Sr4BaS5 (I4/m)

This crystal was modelled from Sr4PbS5 (I4/m) by replacing Pb by Ba.

We optimised the atoms and lattice with plane-wave HSE06 in VASP, keeping the symmetry. We then ran MS-PBEl (VASP) on the result. For comparison we relaxed it with r2SCAN (VASP) and the machine-learned potential PET-MAD-S 1.6.

Computing times, on virtual CPUs of a shared AMD EPYC server
Method | k-points | One run
HSE06 (VASP) | 3×3×3 | 6.6 min on 12 CPUs
r2SCAN (VASP) | 5×5×5 | 4.6 min on 2 CPUs
MS-PBEl (VASP) | 5×5×5 | 9.8 min on 1 CPU
TPSS (VASP) | 5×5×5 | 13 min on 2 CPUs
TPSSh (VASP) | 3×3×3 | 4 min on 16 CPUs
PET-MAD-S 1.6 | n/a | under 1 s on 1 CPU
One run is the wall time to compute the 10-atom cell from scratch, at fixed geometry with those k-points, plus any analysis of its bands, orbitals and charges, which differs between methods. Semilocal runs correct the energies, forces and stresses of HSE06 (VASP) for a coarse k-mesh, and a single run's time leaves them out.

The formation energy's elemental references include the S8 molecule. MS-PBEl is a meta-GGA “made simple”, meant for molecules on metals. MS-PBEl typically makes a semiconductor's gap 0.7 eV too narrow. The HSE06 k-mesh is coarse, which can put its gap about 0.05 eV off.

data_Sr4BaS5
_symmetry_space_group_name_H-M 'I4/m'
_symmetry_Int_Tables_number 87
_cell_length_a 9.669
_cell_length_b 9.669
_cell_length_c 6.128
_cell_angle_alpha 90
_cell_angle_beta 90
_cell_angle_gamma 90
loop_
_atom_site_label
_atom_site_fract_x
_atom_site_fract_y
_atom_site_fract_z
S1 0 0 0.5
S2 0.3074 0.1038 0
Sr1 0.1987 0.3987 0
Ba1 0 0 0

Ba has 6 S at 3.06 to 3.14 Å; Sr has 6 S at 2.99 to 3.07 Å.

At 0 K, PET-MAD-S 1.6 finds no imaginary vibration in a supercell of 80 atoms.

Property | Method and value
Band gap (eV) | HSE06 gives 3.37, r2SCAN gives 2.81, MS-PBEl gives 2.89
Formation energy (eV/atom) | HSE06 gives −2.292, r2SCAN gives −2.447, PET-MAD-S 1.6 gives −2.493
Volume per atom (Å³) | HSE06 gives 28.64, r2SCAN gives 28.78, PET-MAD-S 1.6 gives 28.77
Bulk modulus (GPa) | PET-MAD-S 1.6 gives 51
Harmonic-mean hole mass (m_e) | r2SCAN gives 0.58

In HSE06 the gap is indirect; the valence edge is mainly S p. GLLB-SC in the program GPAW has no result, as it didn't converge within the allowed steps.